Computed properties of Ti2MoWGe4Si4 (C222)

Ti2MoWGe4Si4 was built from TiWGe2Si2 (F222; itself made from TiSi2 by substitution) by replacing 50% of the W by Mo in an ordered pattern.

Method
The geometry is from r2SCAN (our DFT code, 500 eV cutoff) under symmetry constraints. Values from the hybrid HSE06 (our DFT code) and PBEsol (our DFT code) follow a separate relaxation.

Computing times, on virtual CPUs of a shared AMD EPYC server
Method | k-points | One run
r2SCAN (our DFT code) | 7×5×5 | 90 s on 1 CPU
PBEsol (our DFT code) | 7×5×5 | 60 s on 1 CPU
LAK (VASP) | 7×5×5 | not given
HISS (our DFT code) | 7×5×5 | 2.5 min on 6 CPUs
HSE06 (our DFT code) | 7×5×5 | 2.6 min on 6 CPUs
One run is the wall time to compute the 12-atom cell from scratch, at fixed geometry with those k-points, plus any analysis of its bands, orbitals and charges, which differs between methods.

HSE06 tends to make a metal's bands too wide and its moments too large, so a GGA is often nearer to measurement. The density of states is a broadened average over interpolated bands, and can be 20% or more from the value at the Fermi level itself.

Structure
The crystal is orthorhombic (C222). Its primitive cell in extended XYZ format, in Å:
12
Lattice="4.7473 0 0 0 4.2626 -4.3214 0 4.2626 4.3214" pbc="T T T"
Si 1.187 5.052 -2.161
Si 3.56 5.063 2.161
Si 1.187 3.473 2.161
Si 3.56 3.462 -2.161
Ti 2.368 0 0
Ti 0.006 4.263 0
Ge 2.378 2.96 0.004
Ge 4.743 7.223 -0.004
Ge 2.378 5.565 -0.004
Ge 4.743 1.303 0.004
Mo 3.56 2.131 2.161
W 1.187 2.131 -2.161

Stability
At 0 K, PBEsol finds no imaginary vibration at the zone centre.

Properties
Formation energy (eV/atom): r2SCAN gives −0.254, HSE06 gives −0.312, PBEsol gives −0.397
Volume per atom (Å³): r2SCAN gives 14.57, HSE06 gives 14.47, PBEsol gives 14.32
Bulk modulus (GPa): r2SCAN gives 155, HSE06 gives 162, PBEsol gives 166
Density of states within 0.4 eV of E_F (states/eV per atom): r2SCAN gives 0.33, HSE06 gives 0.23, PBEsol gives 0.41
Shear modulus (GPa): r2SCAN gives 111, HSE06 gives 118, PBEsol gives 109
Debye temperature from elasticity (K): r2SCAN gives 522, HSE06 gives 536, PBEsol gives 517

It has no band gap in r2SCAN. It has none in HISS or HSE06 either.